Relaxed structures: BaNi2Al9

In BaNi2Al9, one Ni atom in 4 was replaced by Cu, Zn or Ag. All runs used one cell of 24 atoms, in which the atoms and the lattice relaxed.

BaNi2Al9 (P6/mmm), relaxed in r2SCAN:
{"group": "P6/mmm", "cell": {"a": 7.904, "c": 3.958}, "sites": [["Al", "3f", 0, 0.5, 0], ["Al", "6m", 0.2146, 0.4292, 0.5], ["Ba", "1a", 0, 0, 0], ["Ni", "2c", "1/3", "2/3", 0]]}

BaNi2Al9 (P6/mmm), relaxed in HSE06:
{"group": "P6/mmm", "cell": {"a": 7.894, "c": 3.958}, "sites": [["Al", "3f", 0, 0.5, 0], ["Al", "6m", 0.2135, 0.427, 0.5], ["Ba", "1a", 0, 0, 0], ["Ni", "2c", "1/3", "2/3", 0]]}

Cu substituting for Ni in BaNi2Al9 (P6/mmm), 1 in 4, relaxed in r2SCAN:
{"group": "P-6m2", "cell": {"a": 7.941, "c": 7.915}, "sites": [["Al", "3j", 0.3366, 0.1683, 0], ["Al", "3k", 0.334, 0.167, 0.5], ["Al", "6n", 0.1199, 0.2399, 0.2541], ["Al", "6n", 0.5479, 0.0959, 0.2507], ["Ba", "1c", "1/3", "2/3", 0], ["Ba", "1d", "1/3", "2/3", 0.5], ["Cu", "1a", 0, 0, 0], ["Ni", "1b", 0, 0, 0.5], ["Ni", "1e", "2/3", "1/3", 0], ["Ni", "1f", "2/3", "1/3", 0.5]]}

Cu substituting for Ni in BaNi2Al9 (P6/mmm), 1 in 4, relaxed in PBEsol:
{"group": "P-6m2", "cell": {"a": 7.925, "c": 7.866}, "sites": [["Al", "3j", 0.1682, 0.3364, 0], ["Al", "3k", 0.167, 0.334, 0.5], ["Al", "6n", 0.0931, 0.5465, 0.2507], ["Al", "6n", 0.243, 0.1215, 0.2541], ["Ba", "1e", "2/3", "1/3", 0], ["Ba", "1f", "2/3", "1/3", 0.5], ["Cu", "1a", 0, 0, 0], ["Ni", "1b", 0, 0, 0.5], ["Ni", "1c", "1/3", "2/3", 0], ["Ni", "1d", "1/3", "2/3", 0.5]]}

Cu substituting for Ni in BaNi2Al9 (P6/mmm), 1 in 4, relaxed in HSE06:
{"group": "P-6m2", "cell": {"a": 7.941, "c": 7.924}, "sites": [["Al", "3j", 0.3374, 0.1687, 0], ["Al", "3k", 0.334, 0.167, 0.5], ["Al", "6n", 0.1212, 0.2424, 0.2547], ["Al", "6n", 0.5468, 0.0937, 0.2511], ["Ba", "1c", "1/3", "2/3", 0], ["Ba", "1d", "1/3", "2/3", 0.5], ["Cu", "1a", 0, 0, 0], ["Ni", "1b", 0, 0, 0.5], ["Ni", "1e", "2/3", "1/3", 0], ["Ni", "1f", "2/3", "1/3", 0.5]]}

Zn substituting for Ni in BaNi2Al9 (P6/mmm), 1 in 4, relaxed in r2SCAN:
{"group": "P-6m2", "cell": {"a": 7.998, "c": 7.909}, "sites": [["Al", "3j", 0.1706, 0.3413, 0], ["Al", "3k", 0.1674, 0.3348, 0.5], ["Al", "6n", 0.0961, 0.5481, 0.2523], ["Al", "6n", 0.2434, 0.1217, 0.2588], ["Ba", "1e", "2/3", "1/3", 0], ["Ba", "1f", "2/3", "1/3", 0.5], ["Ni", "1b", 0, 0, 0.5], ["Ni", "1c", "1/3", "2/3", 0], ["Ni", "1d", "1/3", "2/3", 0.5], ["Zn", "1a", 0, 0, 0]]}

Zn substituting for Ni in BaNi2Al9 (P6/mmm), 1 in 4, relaxed in PBEsol:
{"group": "P-6m2", "cell": {"a": 7.981, "c": 7.862}, "sites": [["Al", "3j", 0.1705, 0.3409, 0], ["Al", "3k", 0.1673, 0.3347, 0.5], ["Al", "6n", 0.0934, 0.5467, 0.2522], ["Al", "6n", 0.2467, 0.1234, 0.2589], ["Ba", "1e", "2/3", "1/3", 0], ["Ba", "1f", "2/3", "1/3", 0.5], ["Ni", "1b", 0, 0, 0.5], ["Ni", "1c", "1/3", "2/3", 0], ["Ni", "1d", "1/3", "2/3", 0.5], ["Zn", "1a", 0, 0, 0]]}

Zn substituting for Ni in BaNi2Al9 (P6/mmm), 1 in 4, relaxed in HSE06:
{"group": "P-6m2", "cell": {"a": 8.003, "c": 7.922}, "sites": [["Al", "3j", 0.1713, 0.3426, 0], ["Al", "3k", 0.1674, 0.3348, 0.5], ["Al", "6n", 0.094, 0.547, 0.2529], ["Al", "6n", 0.246, 0.123, 0.2597], ["Ba", "1e", "2/3", "1/3", 0], ["Ba", "1f", "2/3", "1/3", 0.5], ["Ni", "1b", 0, 0, 0.5], ["Ni", "1c", "1/3", "2/3", 0], ["Ni", "1d", "1/3", "2/3", 0.5], ["Zn", "1a", 0, 0, 0]]}

Ag substituting for Ni in BaNi2Al9 (P6/mmm), 1 in 4, relaxed in r2SCAN:
{"group": "P-6", "cell": {"a": 8.013, "c": 7.982}, "sites": [["Ag", "1e", "2/3", "1/3", 0], ["Al", "3j", 0.3209, 0.1299, 0], ["Al", "3k", 0.3315, 0.1476, 0.5], ["Al", "6l", 0.1076, 0.8721, 0.253], ["Al", "6l", 0.5373, 0.4487, 0.2632], ["Ba", "1c", "1/3", "2/3", 0], ["Ba", "1d", "1/3", "2/3", 0.5], ["Ni", "1a", 0, 0, 0], ["Ni", "1b", 0, 0, 0.5], ["Ni", "1f", "2/3", "1/3", 0.5]]}

Ag substituting for Ni in BaNi2Al9 (P6/mmm), 1 in 4, relaxed in PBEsol:
{"group": "P-6", "cell": {"a": 7.996, "c": 7.928}, "sites": [["Ag", "1e", "2/3", "1/3", 0], ["Al", "3j", 0.3212, 0.1273, 0], ["Al", "3k", 0.3316, 0.1466, 0.5], ["Al", "6l", 0.1086, 0.8706, 0.2531], ["Al", "6l", 0.5358, 0.4503, 0.2632], ["Ba", "1c", "1/3", "2/3", 0], ["Ba", "1d", "1/3", "2/3", 0.5], ["Ni", "1a", 0, 0, 0], ["Ni", "1b", 0, 0, 0.5], ["Ni", "1f", "2/3", "1/3", 0.5]]}

Ag substituting for Ni in BaNi2Al9 (P6/mmm), 1 in 4, relaxed in HSE06:
{"group": "P-6", "cell": {"a": 8.011, "c": 7.985}, "sites": [["Ag", "1e", "2/3", "1/3", 0], ["Al", "3j", 0.3201, 0.1341, 0], ["Al", "3k", 0.3315, 0.1507, 0.5], ["Al", "6l", 0.1109, 0.8729, 0.2536], ["Al", "6l", 0.5375, 0.4517, 0.2635], ["Ba", "1c", "1/3", "2/3", 0], ["Ba", "1d", "1/3", "2/3", 0.5], ["Ni", "1a", 0, 0, 0], ["Ni", "1b", 0, 0, 0.5], ["Ni", "1f", "2/3", "1/3", 0.5]]}
